Ca4SnAs7 (Cm)

This crystal was derived from CaSb2 (P21/m) by replacing Sb by Sn, then replacing 87.5% of the Sn by As in an ordered pattern.

The DFT code relaxed the cell in r2SCAN, with the DFT code's soft PAW datasets, plane waves to 500 eV, Gaussian smearing of 0.1 eV. A copy was also relaxed with the hybrid HSE06, PBEsol and the machine-learned potential SevenNet-l3i5.

Computing times, on virtual CPUs of a shared AMD EPYC server
Method | k-points | One run
r2SCAN | 5×5×4 | 2.3 min on 1 CPU
PBEsol | 5×5×4 | 1.8 min on 1 CPU
HSE06 | 5×5×4 | 3 min on 6 CPUs
SevenNet-l3i5 | n/a | under 1 s on 1 CPU
One run is the wall time to compute the 12-atom cell from scratch, at fixed geometry with those k-points, plus any analysis of its bands, orbitals and charges, which differs between methods.

HSE06 tends to make a metal's bands too wide and its moments too large, so a GGA is often nearer to measurement. The density of states is a broadened average over interpolated bands, and can be 20% or more from the value at the Fermi level itself.

The crystal is monoclinic, Cm (No. 8), with a = 8.896 Å, b = 7.686 Å, c = 8.615 Å, β = 105.7°. Its sites are Ca 4b (0.296, 0.255, 0.783), 2a (0.930, 0, 0.201), 2a (0.473, 0, 0.221); As 4b (0.170, 0.235, 0.108), 2a (0.080, 0, 0.900), 2a (0.582, 0, 0.904), 4b (0.477, 0.253, 0.523), 2a (0.793, 0, 0.483); Sn 2a (0.256, 0, 0.460).

Property | r2SCAN | HSE06 | PBEsol | SevenNet-l3i5
Formation energy (eV/atom) | −0.813 | −0.747 | −0.729 | −0.699
Volume per atom (Å³) | 23.63 | 23.62 | 22.43 | 24.30
Bulk modulus (GPa) | n/a | n/a | 49 | n/a
Density of states within 0.4 eV of E_F (states/eV per atom) | 0.21 | 0.17 | 0.25 | n/a
Shear modulus (GPa) | n/a | n/a | 25 | n/a
Debye temperature from elasticity (K) | n/a | n/a | 263 | n/a

It has no band gap in r2SCAN. It has none in HSE06 either.

At 0 K, r2SCAN finds a vibration that is very soft or unstable, though PBEsol finds no imaginary vibration at the zone centre.